Relaxed structures: HfCrCSi

In HfCrCSi at 6 GPa, every Hf atom was replaced by Zr or Nb. Each began in the structure of HfCrCSi, and the atoms and the lattice relaxed at 6 GPa within its symmetry.

HfCrCSi (R3m), at 6 GPa, relaxed in PBE (GPAW):
{"group": "R3m", "cell": {"a": 3.091, "c": 18.656}, "sites": [["C", "3a", 0, 0, 0.2613], ["Cr", "3a", 0, 0, 0.9773], ["Hf", "3a", 0, 0, 0.5231], ["Si", "3a", 0, 0, 0.7383]]}

HfCrCSi (R3m), at 6 GPa, relaxed in PBE+rVV10L (VASP):
{"group": "R3m", "cell": {"a": 3.082, "c": 18.581}, "sites": [["C", "3a", 0, 0, 0.739], ["Cr", "3a", 0, 0, 0.0225], ["Hf", "3a", 0, 0, 0.4768], ["Si", "3a", 0, 0, 0.2616]]}

NbCrCSi (R3m), at 6 GPa, spin-polarized, relaxed in PBE+rVV10L (VASP):
{"group": "R3m", "cell": {"a": 2.972, "c": 19.138}, "sites": [["C", "3a", 0, 0, 0.7402], ["Cr", "3a", 0, 0, 0.0249], ["Nb", "3a", 0, 0, 0.4775], ["Si", "3a", 0, 0, 0.2575]]}

NbCrCSi (R3m), at 6 GPa, spin-polarized, relaxed in r2SCAN (VASP) (doubtful):
{"group": "R3m", "cell": {"a": 2.993, "c": 19.339}, "sites": [["C", "3a", 0, 0, 0.7415], ["Cr", "3a", 0, 0, 0.0244], ["Nb", "3a", 0, 0, 0.4791], ["Si", "3a", 0, 0, 0.2549]]}
